Relaxed structures: NbMoCN

In NbMoCN, one Nb atom in 9 was replaced by Sb, Hf or W. All runs used one cell of 36 atoms, in which the atoms and the lattice relaxed.

Sb substituting for Nb in NbMoCN (P3m1), 1 in 9, relaxed in PBE (Quantum ESPRESSO):
{"group": "R3m", "cell": {"a": 8.819, "c": 17.509}, "sites": [["C", "9b", 0.2159, 0.4318, 0.8168], ["C", "9b", 0.2196, 0.4393, 0.473], ["C", "9b", 0.222, 0.111, 0.4726], ["Mo", "3a", 0, 0, 0.2269], ["Mo", "3a", 0, 0, 0.554], ["Mo", "3a", 0, 0, 0.8872], ["Mo", "18c", 0.0003, 0.3268, 0.5536], ["N", "9b", 0.1022, 0.5511, 0.6268], ["N", "9b", 0.1058, 0.5529, 0.9727], ["N", "9b", 0.1109, 0.5554, 0.3056], ["Nb", "3a", 0, 0, 0.3897], ["Nb", "3a", 0, 0, 0.7212], ["Nb", "18c", 0.0001, 0.3307, 0.0544], ["Sb", "3a", 0, 0, 0.0702]]}

Hf substituting for Nb in NbMoCN (P3m1), 1 in 9, relaxed in PBE (Quantum ESPRESSO):
{"group": "R3m", "cell": {"a": 8.826, "c": 17.344}, "sites": [["C", "9b", 0.2206, 0.4411, 0.809], ["C", "9b", 0.2219, 0.111, 0.8087], ["C", "9b", 0.2222, 0.4444, 0.1415], ["Hf", "3a", 0, 0, 0.0542], ["Mo", "3a", 0, 0, 0.221], ["Mo", "3a", 0, 0, 0.5543], ["Mo", "3a", 0, 0, 0.8872], ["Mo", "18c", 0.0012, 0.334, 0.2208], ["N", "9b", 0.1087, 0.5544, 0.6376], ["N", "9b", 0.1111, 0.5555, 0.3048], ["N", "9b", 0.1111, 0.5555, 0.971], ["Nb", "3a", 0, 0, 0.3884], ["Nb", "3a", 0, 0, 0.7218], ["Nb", "18c", 0.0024, 0.3335, 0.3884]]}

W substituting for Nb in NbMoCN (P3m1), 1 in 9, relaxed in PBE (Quantum ESPRESSO):
{"group": "R3m", "cell": {"a": 8.778, "c": 17.327}, "sites": [["C", "9b", 0.2189, 0.1094, 0.1407], ["C", "9b", 0.222, 0.444, 0.4745], ["C", "9b", 0.2221, 0.4443, 0.1416], ["Mo", "3a", 0, 0, 0.2211], ["Mo", "3a", 0, 0, 0.554], ["Mo", "3a", 0, 0, 0.8875], ["Mo", "18c", 0.0003, 0.334, 0.5542], ["N", "9b", 0.1094, 0.2188, 0.972], ["N", "9b", 0.1106, 0.5553, 0.9715], ["N", "9b", 0.111, 0.5555, 0.3043], ["Nb", "3a", 0, 0, 0.3888], ["Nb", "3a", 0, 0, 0.7215], ["Nb", "18c", 0, 0.332, 0.0552], ["W", "3a", 0, 0, 0.0567]]}
